Relaxed structures: TaPtSe3Te

In TaPtSe3Te, every Ta atom was replaced by Nb or Mo. Each began in the structure of TaPtSe3Te, and the atoms and the lattice relaxed within its symmetry.

TaPtSe3Te (Cm), relaxed in SCAN+rVV10 (VASP):
{"group": "Cm", "cell": {"a": 14.161, "b": 3.619, "c": 6.103, "beta": 115.35}, "sites": [["Pt", "2a", 0.0017, 0.5, 0.5417], ["Se", "2a", 0.1324, 0, 0.8064], ["Se", "2a", 0.3585, 0, 0.6943], ["Se", "2a", 0.4013, 0.5, 0.2417], ["Ta", "2a", 0.4896, 0.5, 0.9287], ["Te", "2a", 0.1165, 0.5, 0.2872]]}

NbPtSe3Te (Cm), relaxed in SCAN+rVV10 (VASP):
{"group": "Cm", "cell": {"a": 14.109, "b": 3.618, "c": 6.13, "beta": 115.53}, "sites": [["Nb", "2a", 0.4896, 0.5, 0.9289], ["Pt", "2a", 0.0019, 0.5, 0.5426], ["Se", "2a", 0.1332, 0, 0.8058], ["Se", "2a", 0.3568, 0, 0.688], ["Se", "2a", 0.4016, 0.5, 0.2438], ["Te", "2a", 0.1169, 0.5, 0.291]]}

MoPtSe3Te (Cm), unstable to distortion according to a learned potential, relaxed in rev-vdW-DF2 (VASP) (doubtful: the result may have an error that comes from the set-up or the analysis):
{"group": "Cm", "cell": {"a": 13.535, "b": 3.589, "c": 6.137, "beta": 116.9}, "sites": [["Mo", "2a", 0.0091, 0, 0.9453], ["Pt", "2a", 0.0009, 0.5, 0.5437], ["Se", "2a", 0.1068, 0, 0.4322], ["Se", "2a", 0.1489, 0.5, 0.989], ["Se", "2a", 0.3539, 0.5, 0.5399], ["Te", "2a", 0.3804, 0, 0.0499]]}

MoPtSe3Te (Cm), unstable to distortion according to a learned potential, relaxed in SCAN+rVV10 (VASP):
{"group": "Cm", "cell": {"a": 13.851, "b": 3.558, "c": 6.083, "beta": 115.76}, "sites": [["Mo", "2a", 0.4922, 0.5, 0.0549], ["Pt", "2a", 0.4984, 0, 0.4582], ["Se", "2a", 0.1374, 0, 0.4577], ["Se", "2a", 0.3577, 0, 0.0176], ["Se", "2a", 0.3991, 0.5, 0.5692], ["Te", "2a", 0.1152, 0.5, 0.9423]]}
